Relaxed structures: Ce2Se2BrCl

A uniaxial stress strained Ce2Se2BrCl along [001]. Positive strain is tensile. The atoms and the rest of the lattice relaxed, so that the only stress is the imposed one.

Ce2Se2BrCl (P-4m2), spin-polarized, relaxed in PBEsol (VASP):
{"group": "P-4m2", "cell": {"a": 4.323, "c": 7.785}, "sites": [["Br", "1a", 0, 0, 0], ["Ce", "2g", 0, 0.5, 0.2673], ["Cl", "1b", 0.5, 0.5, 0], ["Se", "2g", 0, 0.5, 0.6423]]}

Ce2Se2BrCl (P-4m2), spin-polarized, relaxed in OFR2 (VASP):
{"group": "P-4m2", "cell": {"a": 4.355, "c": 7.82}, "sites": [["Br", "1a", 0, 0, 0], ["Ce", "2g", 0, 0.5, 0.2656], ["Cl", "1b", 0.5, 0.5, 0], ["Se", "2g", 0, 0.5, 0.6412]]}

Ce2Se2BrCl (P-4m2), -2% uniaxial strain along [001], spin-polarized, relaxed in PBEsol (VASP):
{"group": "P-4m2", "cell": {"a": 4.345, "c": 7.629}, "sites": [["Br", "1a", 0, 0, 0], ["Ce", "2g", 0, 0.5, 0.2679], ["Cl", "1b", 0.5, 0.5, 0], ["Se", "2g", 0, 0.5, 0.6446]]}

Ce2Se2BrCl (P-4m2), -1% uniaxial strain along [001], spin-polarized, relaxed in PBEsol (VASP):
{"group": "P-4m2", "cell": {"a": 4.334, "c": 7.707}, "sites": [["Br", "1a", 0, 0, 0], ["Ce", "2g", 0, 0.5, 0.2677], ["Cl", "1b", 0.5, 0.5, 0], ["Se", "2g", 0, 0.5, 0.6434]]}

Ce2Se2BrCl (P-4m2), +1% uniaxial strain along [001], spin-polarized, relaxed in PBEsol (VASP):
{"group": "P-4m2", "cell": {"a": 4.312, "c": 7.863}, "sites": [["Br", "1a", 0, 0, 0], ["Ce", "2g", 0, 0.5, 0.2669], ["Cl", "1b", 0.5, 0.5, 0], ["Se", "2g", 0, 0.5, 0.6414]]}

Ce2Se2BrCl (P-4m2), +1% uniaxial strain along [001], spin-polarized, relaxed in r2SCAN (GPAW):
{"group": "P-4m2", "cell": {"a": 4.409, "c": 7.976}, "sites": [["Br", "1a", 0, 0, 0], ["Ce", "2g", 0, 0.5, 0.2669], ["Cl", "1b", 0.5, 0.5, 0], ["Se", "2g", 0, 0.5, 0.6392]]}

Ce2Se2BrCl (P-4m2), +1% uniaxial strain along [001], spin-polarized, relaxed in OFR2 (VASP):
{"group": "P-4m2", "cell": {"a": 4.344, "c": 7.898}, "sites": [["Br", "1a", 0, 0, 0], ["Ce", "2g", 0, 0.5, 0.2652], ["Cl", "1b", 0.5, 0.5, 0], ["Se", "2g", 0, 0.5, 0.6403]]}

Ce2Se2BrCl (P-4m2), +2% uniaxial strain along [001], spin-polarized, relaxed in PBEsol (VASP):
{"group": "P-4m2", "cell": {"a": 4.302, "c": 7.941}, "sites": [["Br", "1a", 0, 0, 0], ["Ce", "2g", 0, 0.5, 0.2663], ["Cl", "1b", 0.5, 0.5, 0], ["Se", "2g", 0, 0.5, 0.6405]]}

Ce2Se2BrCl (P-4m2), +2% uniaxial strain along [001], spin-polarized, relaxed in OFR2 (VASP):
{"group": "P-4m2", "cell": {"a": 4.333, "c": 7.976}, "sites": [["Br", "1a", 0, 0, 0], ["Ce", "2g", 0, 0.5, 0.2648], ["Cl", "1b", 0.5, 0.5, 0], ["Se", "2g", 0, 0.5, 0.6395]]}

Ce2Se2BrCl (P-4m2), +2% uniaxial strain along [001], other dimensions held, spin-polarized, relaxed in PBEsol (VASP):
{"group": "P-4m2", "cell": {"a": 4.323, "c": 7.941}, "sites": [["Br", "1a", 0, 0, 0], ["Ce", "2g", 0, 0.5, 0.2663], ["Cl", "1b", 0.5, 0.5, 0], ["Se", "2g", 0, 0.5, 0.6404]]}

Ce2Se2BrCl (P-4m2), +2% uniaxial strain along [001], other dimensions held, spin-polarized, relaxed in OFR2 (VASP):
{"group": "P-4m2", "cell": {"a": 4.355, "c": 7.976}, "sites": [["Br", "1a", 0, 0, 0], ["Ce", "2g", 0, 0.5, 0.2648], ["Cl", "1b", 0.5, 0.5, 0], ["Se", "2g", 0, 0.5, 0.6394]]}
